Relaxed structures: Zr2TaNbS4Se4

Biaxial strain was applied to a sheet of Zr2TaNbS4Se4 in its plane. Positive strain is tensile. Only the atoms relaxed in the strained cells.

A sheet of Zr2TaNbS4Se4, relaxed in r2SCAN (VASP):
12
Lattice="3.5811 6.2403 0 -7.1622 0 0 0 0 16.1631" pbc="T T F"
Se -3.581 2.041 6.527
Se 0 2.024 6.53
Se -1.804 5.23 6.537
Se 1.804 5.23 6.537
Nb 0 6.235 8.145
Ta 0 0.004 8.168
Zr -1.788 3.117 8.215
Zr 1.788 3.117 8.215
S -5.392 0.974 9.599
S -1.77 0.974 9.599
S 0 4.237 9.642
S -3.581 4.258 9.636

A sheet of Zr2TaNbS4Se4, relaxed in PBEsol (GPAW):
12
Lattice="3.5092 6.1105 0 -7.0185 0 0 0 0 16.1631" pbc="T T F"
Se -3.509 1.999 6.504
Se 0 1.988 6.505
Se -1.763 5.12 6.514
Se 1.763 5.12 6.514
Ta 0 0.004 8.17
Zr -1.753 3.054 8.213
Zr 1.753 3.054 8.213
Nb 0 6.108 8.152
S -5.275 0.953 9.622
S -1.743 0.953 9.622
S 0 4.148 9.66
S -3.509 4.16 9.658

A sheet of Zr2TaNbS4Se4, -0.75% biaxial strain in its plane, relaxed in r2SCAN (VASP):
12
Lattice="3.5546 6.1937 0 -7.1092 0 0 0 0 16.1631" pbc="T T F"
Se -3.555 2.026 6.515
Se 0 2.009 6.518
Se -1.79 5.19 6.526
Se 1.79 5.19 6.526
Nb 0 6.19 8.145
Ta 0 0.004 8.168
Zr -1.775 3.095 8.214
Zr 1.775 3.095 8.214
S -5.351 0.968 9.61
S -1.758 0.968 9.61
S -3.555 4.224 9.647
S 0 4.205 9.653

A sheet of Zr2TaNbS4Se4, -0.75% biaxial strain in its plane, relaxed in PBEsol (GPAW):
12
Lattice="3.4829 6.0647 0 -6.9659 0 0 0 0 16.1631" pbc="T T F"
Se -3.483 1.985 6.492
Se 0 1.974 6.494
Se -1.749 5.081 6.504
Se 1.749 5.081 6.504
Ta 0 0.004 8.171
Zr -1.74 3.032 8.212
Zr 1.74 3.032 8.212
Nb 0 6.062 8.153
S -5.234 0.947 9.634
S -1.731 0.947 9.634
S -3.483 4.126 9.669
S 0 4.116 9.671

A sheet of Zr2TaNbS4Se4, +0.75% biaxial strain in its plane, relaxed in r2SCAN (VASP):
12
Lattice="3.6083 6.2873 0 -7.2166 0 0 0 0 16.1631" pbc="T T F"
Se 0 2.038 6.541
Se -3.608 2.056 6.539
Se -1.818 5.27 6.548
Se 1.818 5.27 6.548
Nb 0 6.282 8.143
Ta 0 0.005 8.168
Zr -1.802 3.14 8.217
Zr 1.802 3.14 8.217
S -5.435 0.981 9.587
S -1.782 0.981 9.587
S -3.608 4.291 9.624
S 0 4.269 9.63

A sheet of Zr2TaNbS4Se4, +0.75% biaxial strain in its plane, relaxed in PBEsol (GPAW):
12
Lattice="3.5356 6.1563 0 -7.0711 0 0 0 0 16.1631" pbc="T T F"
Se -3.536 2.014 6.516
Se 0 2.002 6.516
Se -1.776 5.16 6.525
Se 1.776 5.16 6.525
Ta 0 0.005 8.17
Zr -1.766 3.077 8.215
Zr 1.766 3.077 8.215
Nb 0 6.154 8.152
S -5.316 0.959 9.61
S -1.755 0.959 9.61
S -3.536 4.193 9.646
S 0 4.18 9.648

A sheet of Zr2TaNbS4Se4, +1.5% biaxial strain in its plane, relaxed in r2SCAN (VASP):
12
Lattice="3.6352 6.3341 0 -7.2704 0 0 0 0 16.1631" pbc="T T F"
Se -3.635 2.072 6.551
Se 0 2.052 6.552
Se -1.833 5.311 6.559
Se 1.833 5.311 6.559
Nb 0 6.328 8.143
Ta 0 0.006 8.169
Zr -1.815 3.163 8.218
Zr 1.815 3.163 8.218
S -5.477 0.988 9.575
S -1.793 0.988 9.575
S -3.635 4.324 9.612
S 0 4.3 9.618

A sheet of Zr2TaNbS4Se4, +1.5% biaxial strain in its plane, relaxed in PBEsol (GPAW):
12
Lattice="3.5619 6.2021 0 -7.1238 0 0 0 0 16.1631" pbc="T T F"
Se -3.562 2.028 6.528
Se 0 2.016 6.527
Se -1.79 5.199 6.536
Se 1.79 5.199 6.536
Ta 0 0.005 8.169
Zr -1.779 3.099 8.216
Zr 1.779 3.099 8.216
Nb 0 6.199 8.151
S -5.357 0.965 9.599
S -1.767 0.965 9.599
S -3.562 4.226 9.634
S 0 4.211 9.636
